Relaxed structures: NiSi2

In NiSi2, a fraction x of the Ni atoms was replaced by Pt. Every composition used one cell of 12 atoms with 4 of these sites, and the atoms and the lattice relaxed.

NiSi2 (Fm-3m), relaxed in TM (VASP):
{"group": "Fm-3m", "cell": {"a": 5.371}, "sites": [["Ni", "4a", 0, 0, 0], ["Si", "8c", 0.25, 0.25, 0.25]]}

NiSi2 (Fm-3m), relaxed in SCAN (VASP):
{"group": "Fm-3m", "cell": {"a": 5.381}, "sites": [["Ni", "4a", 0, 0, 0], ["Si", "8c", 0.25, 0.25, 0.25]]}

Ni3PtSi8 (Pm-3m), relaxed in PBEsol (VASP):
{"group": "Pm-3m", "cell": {"a": 5.495}, "sites": [["Ni", "3c", 0, 0.5, 0.5], ["Pt", "1a", 0, 0, 0], ["Si", "8g", 0.2591, 0.2591, 0.2591]]}

NiPtSi4 (P4/mmm), relaxed in PBEsol (VASP):
{"group": "P4/mmm", "cell": {"a": 3.938, "c": 5.619}, "sites": [["Ni", "1d", 0.5, 0.5, 0.5], ["Pt", "1a", 0, 0, 0], ["Si", "4i", 0, 0.5, 0.2676]]}

NiPtSi4 (P4/mmm), relaxed in LDA (GPAW):
{"group": "P4/mmm", "cell": {"a": 3.909, "c": 5.616}, "sites": [["Ni", "1d", 0.5, 0.5, 0.5], ["Pt", "1a", 0, 0, 0], ["Si", "4i", 0, 0.5, 0.2682]]}

NiPtSi4 (P4/mmm), relaxed in TM (VASP):
{"group": "P4/mmm", "cell": {"a": 3.913, "c": 5.623}, "sites": [["Ni", "1d", 0.5, 0.5, 0.5], ["Pt", "1a", 0, 0, 0], ["Si", "4i", 0, 0.5, 0.2684]]}

NiPtSi4 (P4/mmm), relaxed in SCAN (VASP):
{"group": "P4/mmm", "cell": {"a": 3.965, "c": 5.47}, "sites": [["Ni", "1d", 0.5, 0.5, 0.5], ["Pt", "1a", 0, 0, 0], ["Si", "4i", 0, 0.5, 0.2661]]}

NiPtSi4 (P4/mmm), relaxed in HSE06 (VASP):
{"group": "P4/mmm", "cell": {"a": 3.937, "c": 5.581}, "sites": [["Ni", "1d", 0.5, 0.5, 0.5], ["Pt", "1a", 0, 0, 0], ["Si", "4i", 0, 0.5, 0.2674]]}

NiPt3Si8 (Pm-3m), relaxed in PBEsol (VASP):
{"group": "Pm-3m", "cell": {"a": 5.674}, "sites": [["Ni", "1b", 0.5, 0.5, 0.5], ["Pt", "3d", 0, 0, 0.5], ["Si", "8g", 0.2586, 0.2586, 0.2586]]}

PtSi2 (Fm-3m), relaxed in TM (VASP):
{"group": "Fm-3m", "cell": {"a": 5.739}, "sites": [["Pt", "4a", 0, 0, 0], ["Si", "8c", 0.25, 0.25, 0.25]]}

PtSi2 (Fm-3m), relaxed in SCAN (VASP):
{"group": "Fm-3m", "cell": {"a": 5.723}, "sites": [["Pt", "4a", 0, 0, 0], ["Si", "8c", 0.25, 0.25, 0.25]]}
